Computed properties of Sb2Ga2Se3Te3 (R3m)

Sb2Ga2Se3Te3 was modelled from Sb2As2Se3Te3 (R3m; itself made from Bi2Sb2Se3Te3 by substitution) by replacing As by Ga.

VASP relaxed the cell in rev-vdW-DF2, with PBE PAW potentials (Ga_d, Se, Sb, Te), a 450 eV cutoff, Gaussian smearing of 0.1 eV. That geometry also served for TASK (VASP). A copy was also relaxed with r2SCAN+D3(BJ) (VASP).

Computing times, on virtual CPUs of a shared Intel Xeon server
Method | k-points | One run
rev-vdW-DF2 (VASP) | 9×9×9 | 2.3 min on 12 CPUs
r2SCAN+D3(BJ) (VASP) | 9×9×9 | 2.5 min on 12 CPUs
TASK (VASP) | 9×9×9 | 9.3 min on 2 CPUs
HSE06+D3(BJ) (VASP) | 5×5×5 | 67 min on 16 CPUs
One run is the wall time to compute the 10-atom cell from scratch, at fixed geometry with those k-points, plus any analysis of its bands, orbitals and charges, which differs between methods.

A machine-learned potential finds that this structure, once disturbed, distorts and gains at least 13 meV per atom. TASK is a meta-GGA for band gaps, whose exchange depends strongly on the kinetic energy density, with LDA correlation. The density of states is a broadened average over interpolated bands, and can be 20% or more from the value at the Fermi level itself.

Property | rev-vdW-DF2 | r2SCAN+D3(BJ) | TASK
Formation energy (eV/atom) | −0.236 | −0.273 | n/a
Volume per atom (Å³) | 27.08 | 26.94 | n/a
Density of states at E_F (states/eV per atom) | 0.18 | 0.10 | 0.06

It has no band gap in rev-vdW-DF2.

The crystal is trigonal (R3m). Its primitive cell in POSCAR format:
Sb2Ga2Se3Te3
1.0
2.0155 3.4909 0
-2.0155 3.4909 0
0 -2.3272 19.2478
Ga Se Sb Te
2 3 2 3
Direct
0.7994 0.7994 0.3982
0.3033 0.3033 0.9098
0.9985 0.9985 0.9956
0.4948 0.4948 0.4842
0.112 0.112 0.3359
0.6979 0.6979 0.0937
0.1939 0.1939 0.5817
0.6118 0.6118 0.8354
0.3962 0.3962 0.1886
0.8923 0.8923 0.6768